Relaxed structures: Ge6Si25P

A second P atom was put on Si sites at different distances from the first, in P-doped Ge3Si13. All runs used one cell of 32 atoms, in which the atoms and the lattice relaxed.

Ge6Si25P (P1), relaxed in r2SCAN (VASP):
32
Lattice="-0.5904 3.8612 6.6729 0.5768 3.8856 -6.6883 -12.629 -1.9143 -0.0036" pbc="T T T"
Si -3.536 3.89 -4.816
Si -1.197 3.885 -4.632
Si -6.752 1.952 -3.976
Si -4.401 1.95 -3.783
Si -9.973 3.898 -3.181
Si -7.645 3.905 -2.994
Ge -0.638 3.877 -2.309
Ge -10.835 1.96 -2.091
Si -3.877 1.943 -1.471
Si -3.838 5.819 -1.473
Si -1.527 1.942 -1.233
Si -1.508 5.815 -1.235
Ge -7.07 0.045 -0.649
Ge -7.07 3.848 -0.649
Si -4.685 -0.004 -0.41
Si -4.682 3.894 -0.415
Si -10.299 1.955 0.239
Si -10.263 5.83 0.24
P -7.959 5.824 0.449
Si -7.984 1.947 0.478
Si -0.896 1.927 1.028
Si -0.892 5.822 1.026
Si -11.167 0.018 1.247
Si -11.165 3.893 1.242
Si -4.1 3.876 1.867
Si -1.75 3.875 2.05
Si -7.312 1.944 2.71
Si -4.969 1.942 2.918
Si -10.552 3.887 3.501
Si -8.229 3.87 3.685
Ge -1.206 3.87 4.385
Ge -11.394 1.952 4.598

Ge6Si25P (P1), relaxed in PBEsol (GPAW):
32
Lattice="-0.5916 3.8648 6.6801 0.5766 3.8909 -6.6965 -12.6297 -1.9144 -0.0025" pbc="T T T"
Si -3.537 3.896 -4.822
Si -1.198 3.89 -4.64
Si -6.749 1.957 -3.981
Si -4.397 1.953 -3.789
Si -9.974 3.904 -3.189
Si -7.644 3.912 -3.002
Ge -0.641 3.88 -2.311
Ge -10.835 1.963 -2.093
Si -3.887 1.946 -1.473
Si -3.841 5.826 -1.475
Si -1.537 1.943 -1.233
Si -1.511 5.822 -1.234
Ge -7.076 3.856 -0.65
Ge -7.075 0.048 -0.649
Si -4.685 -0.005 -0.409
Si -4.682 3.9 -0.414
Si -10.305 1.958 0.244
Si -10.263 5.838 0.245
P -7.957 5.833 0.449
Si -7.989 1.952 0.486
Si -0.899 1.927 1.028
Si -0.894 5.83 1.026
Si -11.171 0.018 1.248
Si -11.168 3.901 1.243
Si -4.096 3.881 1.869
Si -1.746 3.879 2.05
Si -7.305 1.948 2.715
Si -4.962 1.946 2.922
Si -10.552 3.892 3.501
Si -8.229 3.875 3.684
Ge -1.208 3.874 4.392
Ge -11.392 1.955 4.606

Ge3Si12P (P1), close pair, relaxed in r2SCAN (VASP):
32
Lattice="-0.5985 3.873 6.7024 0.6025 3.8605 -6.6948 -12.5644 -1.94 0.0288" pbc="T T T"
Si -3.5 3.861 -4.809
Si -1.165 3.86 -4.626
Si -6.723 1.925 -3.956
Si -4.368 1.922 -3.786
Si -9.881 3.83 -3.149
Si -7.567 3.87 -2.97
Ge -0.624 3.861 -2.3
Ge -10.764 1.923 -2.048
Si -3.875 1.929 -1.461
Si -3.809 5.798 -1.45
Si -1.52 1.934 -1.227
Si -1.481 5.795 -1.214
Ge -7.06 0.028 -0.628
Ge -7.051 3.835 -0.629
Si -4.675 -0.022 -0.397
Si -4.663 3.882 -0.388
Si -10.228 1.929 0.275
P -10.208 5.799 0.306
Si -7.922 1.932 0.51
P -7.939 5.796 0.509
Si -0.878 1.912 1.032
Si -0.864 5.822 1.046
Si -11.09 -0.003 1.297
Si -11.082 3.861 1.307
Si -4.064 3.865 1.89
Si -1.7 3.868 2.075
Si -7.273 1.936 2.743
Si -4.936 1.938 2.943
Si -10.479 3.891 3.555
Si -8.171 3.854 3.734
Ge -1.209 3.874 4.424
Ge -11.33 1.93 4.604

Ge3Si12P (P1), close pair, relaxed in PBEsol (GPAW):
32
Lattice="-0.5917 3.8876 6.7085 0.5979 3.8578 -6.6907 -12.5718 -1.9464 0.015" pbc="T T T"
Si -3.507 3.862 -4.807
Si -1.171 3.859 -4.628
Si -6.724 1.923 -3.966
Si -4.368 1.916 -3.79
Si -9.883 3.825 -3.154
Si -7.568 3.87 -2.976
Ge -0.628 3.863 -2.299
Ge -10.773 1.915 -2.052
Si -3.892 1.93 -1.462
Si -3.814 5.805 -1.444
Si -1.537 1.936 -1.225
Si -1.487 5.799 -1.207
Ge -7.069 0.026 -0.632
Ge -7.058 3.84 -0.627
Si -4.678 -0.026 -0.396
Si -4.662 3.887 -0.381
Si -10.235 1.932 0.274
P -10.211 5.81 0.299
Si -7.929 1.934 0.518
P -7.941 5.802 0.503
Si -0.88 1.915 1.029
Si -0.864 5.835 1.049
Si -11.1 -0.005 1.287
Si -11.09 3.869 1.296
Si -4.052 3.872 1.896
Si -1.687 3.875 2.076
Si -7.262 1.941 2.744
Si -4.926 1.945 2.944
Si -10.478 3.898 3.547
Si -8.168 3.86 3.726
Ge -1.207 3.888 4.432
Ge -11.33 1.93 4.602

Ge3Si12P (P1), middle pair, relaxed in r2SCAN (VASP):
32
Lattice="-0.592 3.8716 6.6981 0.5887 3.871 -6.698 -12.5352 -1.9304 0.0139" pbc="T T T"
Si -3.508 3.875 -4.818
Si -1.175 3.872 -4.634
Si -6.724 1.933 -3.977
Si -4.378 1.95 -3.771
Si -9.835 3.87 -3.174
P -7.544 3.868 -3.008
Ge -0.607 3.881 -2.315
Ge -10.709 1.943 -2.076
Si -3.831 1.937 -1.463
Si -3.808 5.812 -1.46
Si -1.475 1.937 -1.231
Si -1.482 5.806 -1.225
Ge -7.027 0.03 -0.643
Ge -7.04 3.866 -0.613
Si -4.65 -0.005 -0.407
Si -4.649 3.885 -0.413
Si -10.225 1.942 0.259
Si -10.175 5.808 0.282
Si -7.923 1.929 0.483
P -7.891 5.829 0.51
Si -0.885 1.931 1.049
Si -0.894 5.814 1.044
Si -11.06 0.004 1.269
Si -11.08 3.875 1.274
Si -4.121 3.873 1.884
Si -1.758 3.872 2.074
Si -7.291 1.94 2.718
Si -4.955 1.928 2.943
Si -10.475 3.873 3.531
Si -8.172 3.864 3.723
Ge -1.175 3.861 4.404
Ge -11.264 1.931 4.64

Ge3Si12P (P1), middle pair, relaxed in PBEsol (GPAW):
32
Lattice="-0.5961 3.8747 6.718 0.5924 3.8715 -6.7164 -12.5258 -1.9304 0.0217" pbc="T T T"
Si -3.502 3.877 -4.831
Si -1.17 3.873 -4.648
Si -6.712 1.936 -3.985
Si -4.365 1.952 -3.776
Si -9.825 3.874 -3.181
P -7.531 3.873 -3.001
Ge -0.606 3.884 -2.321
Ge -10.695 1.945 -2.073
Si -3.831 1.939 -1.465
Si -3.808 5.815 -1.462
Si -1.476 1.938 -1.229
Si -1.483 5.809 -1.222
Ge -7.025 0.03 -0.643
Ge -7.039 3.866 -0.611
Si -4.642 -0.006 -0.404
Si -4.642 3.887 -0.41
Si -10.227 1.943 0.271
Si -10.17 5.811 0.293
Si -7.924 1.927 0.498
P -7.881 5.833 0.513
Si -0.899 5.817 1.047
Si -0.888 1.931 1.052
Si -11.055 0.003 1.282
Si -11.077 3.878 1.285
Si -4.123 3.876 1.892
Si -1.757 3.874 2.08
Si -7.281 1.939 2.731
Si -4.946 1.928 2.956
Si -10.472 3.878 3.54
Si -8.168 3.865 3.735
Ge -1.179 3.864 4.417
Ge -11.254 1.934 4.662

Ge3Si12P (P1), far pair, relaxed in r2SCAN (VASP):
32
Lattice="-0.596 3.8696 6.701 0.5955 3.8661 -6.6991 -12.5532 -1.9332 0.0221" pbc="T T T"
Si -3.503 3.869 -4.816
Si -1.17 3.866 -4.632
Si -6.724 1.939 -3.962
Si -4.37 1.942 -3.768
P -9.902 3.872 -3.182
Si -7.619 3.879 -2.993
Ge -0.62 3.877 -2.31
Ge -10.748 1.909 -2.05
Si -3.828 1.933 -1.46
Si -3.811 5.802 -1.46
Si -1.467 1.934 -1.219
Si -1.487 5.801 -1.216
Ge -7.055 3.836 -0.657
Ge -7.026 0.027 -0.633
Si -4.647 -0.01 -0.403
Si -4.663 3.877 -0.415
Si -10.22 1.944 0.288
Si -10.167 5.791 0.308
Si -7.916 1.932 0.493
P -7.884 5.796 0.497
Si -0.889 5.81 1.047
Si -0.876 1.925 1.057
Si -11.069 -0.005 1.274
Si -11.095 3.869 1.281
Si -4.11 3.867 1.881
Si -1.756 3.868 2.07
Si -7.296 1.935 2.731
Si -4.954 1.927 2.944
Si -10.464 3.874 3.518
Si -8.162 3.86 3.729
Ge -1.2 3.859 4.403
Ge -11.313 1.969 4.67

Ge3Si12P (P1), far pair, relaxed in PBEsol (GPAW):
32
Lattice="-0.5957 3.8735 6.7084 0.5956 3.8687 -6.7056 -12.5531 -1.9353 0.0217" pbc="T T T"
Si -3.503 3.871 -4.822
Si -1.171 3.869 -4.64
Si -6.72 1.941 -3.964
Si -4.365 1.944 -3.772
P -9.907 3.876 -3.185
Si -7.621 3.882 -2.999
Ge -0.621 3.881 -2.313
Ge -10.744 1.911 -2.052
Si -3.83 1.934 -1.462
Si -3.813 5.806 -1.462
Si -1.469 1.935 -1.217
Si -1.49 5.805 -1.213
Ge -7.056 3.839 -0.657
Ge -7.028 0.026 -0.634
Si -4.643 -0.011 -0.404
Si -4.659 3.88 -0.416
Si -10.222 1.946 0.292
Si -10.163 5.794 0.313
Si -7.918 1.933 0.502
P -7.877 5.8 0.498
Si -0.893 5.815 1.049
Si -0.878 1.926 1.057
Si -11.072 -0.006 1.273
Si -11.099 3.873 1.28
Si -4.111 3.871 1.883
Si -1.757 3.871 2.069
Si -7.29 1.936 2.738
Si -4.948 1.927 2.948
Si -10.46 3.878 3.515
Si -8.158 3.862 3.729
Ge -1.202 3.862 4.407
Ge -11.312 1.971 4.676
